Relaxed structures: W2Ni3Si

A uniaxial stress strained W2Ni3Si along [0001]. Positive strain is tensile. Indices refer to the conventional cell of the ordered crystal (P63/mmc). The atoms and the rest of the lattice relaxed, so that the only stress is the imposed one.

W2Ni3Si (P63/mmc), relaxed in r2SCAN+rVV10:
{"group": "P6_3/mmc", "cell": {"a": 4.694, "c": 7.479}, "sites": [["Ni", "6h", 0.1692, 0.3385, 0.25], ["Si", "2a", 0, 0, 0], ["W", "4f", "1/3", "2/3", 0.5643]]}

W2Ni3Si (P63/mmc), -0.5% uniaxial strain along [0001], relaxed in PBE:
{"group": "P6_3/mmc", "cell": {"a": 4.757, "c": 7.508}, "sites": [["Ni", "6h", 0.1693, 0.3386, 0.25], ["Si", "2a", 0, 0, 0], ["W", "4f", "1/3", "2/3", 0.5641]]}

W2Ni3Si (P63/mmc), -0.5% uniaxial strain along [0001], relaxed in r2SCAN+rVV10:
{"group": "P6_3/mmc", "cell": {"a": 4.7, "c": 7.44}, "sites": [["Ni", "6h", 0.1693, 0.3386, 0.25], ["Si", "2a", 0, 0, 0], ["W", "4f", "1/3", "2/3", 0.5643]]}

W2Ni3Si (P63/mmc), -1% uniaxial strain along [0001], relaxed in PBE:
{"group": "P6_3/mmc", "cell": {"a": 4.764, "c": 7.47}, "sites": [["Ni", "6h", 0.1694, 0.3387, 0.25], ["Si", "2a", 0, 0, 0], ["W", "4f", "1/3", "2/3", 0.564]]}

W2Ni3Si (P63/mmc), -1% uniaxial strain along [0001], relaxed in r2SCAN+rVV10:
{"group": "P6_3/mmc", "cell": {"a": 4.706, "c": 7.403}, "sites": [["Ni", "6h", 0.1694, 0.3387, 0.25], ["Si", "2a", 0, 0, 0], ["W", "4f", "1/3", "2/3", 0.5643]]}

W2Ni3Si (P63/mmc), -1.5% uniaxial strain along [0001], relaxed in PBE:
{"group": "P6_3/mmc", "cell": {"a": 4.771, "c": 7.432}, "sites": [["Ni", "6h", 0.1694, 0.3388, 0.25], ["Si", "2a", 0, 0, 0], ["W", "4f", "1/3", "2/3", 0.564]]}

W2Ni3Si (P63/mmc), -1.5% uniaxial strain along [0001], relaxed in r2SCAN+rVV10:
{"group": "P6_3/mmc", "cell": {"a": 4.712, "c": 7.366}, "sites": [["Ni", "6h", 0.1694, 0.3389, 0.25], ["Si", "2a", 0, 0, 0], ["W", "4f", "1/3", "2/3", 0.5642]]}

W2Ni3Si (P63/mmc), -1.5% uniaxial strain along [0001], other dimensions held, relaxed in PBE:
{"group": "P6_3/mmc", "cell": {"a": 4.751, "c": 7.432}, "sites": [["Ni", "6h", 0.1694, 0.3388, 0.25], ["Si", "2a", 0, 0, 0], ["W", "4f", "1/3", "2/3", 0.564]]}

W2Ni3Si (P63/mmc), -1.5% uniaxial strain along [0001], other dimensions held, relaxed in r2SCAN+rVV10:
{"group": "P6_3/mmc", "cell": {"a": 4.694, "c": 7.366}, "sites": [["Ni", "6h", 0.1694, 0.3388, 0.25], ["Si", "2a", 0, 0, 0], ["W", "4f", "1/3", "2/3", 0.5642]]}
